Relaxed structures: PdSeS

In PdSeS, one S atom in 8 was replaced by Br or Sb. All runs used one cell of 24 atoms, in which the atoms and the lattice relaxed.

Br substituting for S in PdSeS (P21/c), 1 in 8, relaxed in rVV10:
24
Lattice="5.7706 -5.8787 0.0299 5.8433 5.9513 0.1296 -5.6677 0.0552 7.3165" pbc="T T T"
Pd 5.93 0.053 0.106
Pd 8.718 -2.715 0.267
Se 5.091 -2.243 0.744
S 9.367 0.785 0.675
Se 5.28 3.731 0.932
Br 3.666 0.856 0.969
Se 0.662 0.678 2.938
Se 6.525 0.736 3.015
S 2.335 -2.244 3.195
S 2.372 3.651 3.192
Pd 0.069 2.972 3.714
Pd -2.867 -0.014 3.76
Pd 2.935 0.034 3.789
Pd 5.886 3.023 3.832
S 3.56 -3.588 4.299
S 3.587 2.336 4.325
Se -0.581 -0.648 4.549
Se 5.214 -0.611 4.55
S -3.648 -0.841 6.287
Se 0.864 -3.507 6.632
Se 0.755 2.391 6.583
S 2.485 -0.508 6.854
Pd 3.039 3.032 7.243
Pd 5.955 0.126 7.391

Sb substituting for S in PdSeS (P21/c), 1 in 8, relaxed in rVV10:
24
Lattice="5.8758 -5.9546 0.0032 5.8779 5.9587 0.038 -5.8242 0.0286 7.1797" pbc="T T T"
Pd 8.807 -2.861 0.053
S 9.46 0.696 0.496
Se 5.218 -2.327 0.722
Se 5.226 3.68 0.837
Sb 3.557 0.666 0.868
Se 6.598 0.699 2.836
Se 0.613 0.68 2.858
S 2.331 -2.324 3.063
S 2.342 3.687 3.107
Pd 0.028 -2.965 3.63
Pd 5.897 -2.952 3.616
Pd -2.906 0.014 3.634
Pd 2.953 0.025 3.567
S 3.587 -3.634 4.157
S 3.575 2.36 4.193
Se 5.258 -0.634 4.352
Se -0.635 -0.662 4.451
Se 0.766 -3.645 6.411
S -3.617 -0.758 6.549
S 2.462 -0.565 6.484
Se 0.649 2.315 6.454
Pd 2.982 2.961 7.126
Pd 0.146 -0.012 7.188
Pd 5.91 0.023 7.182
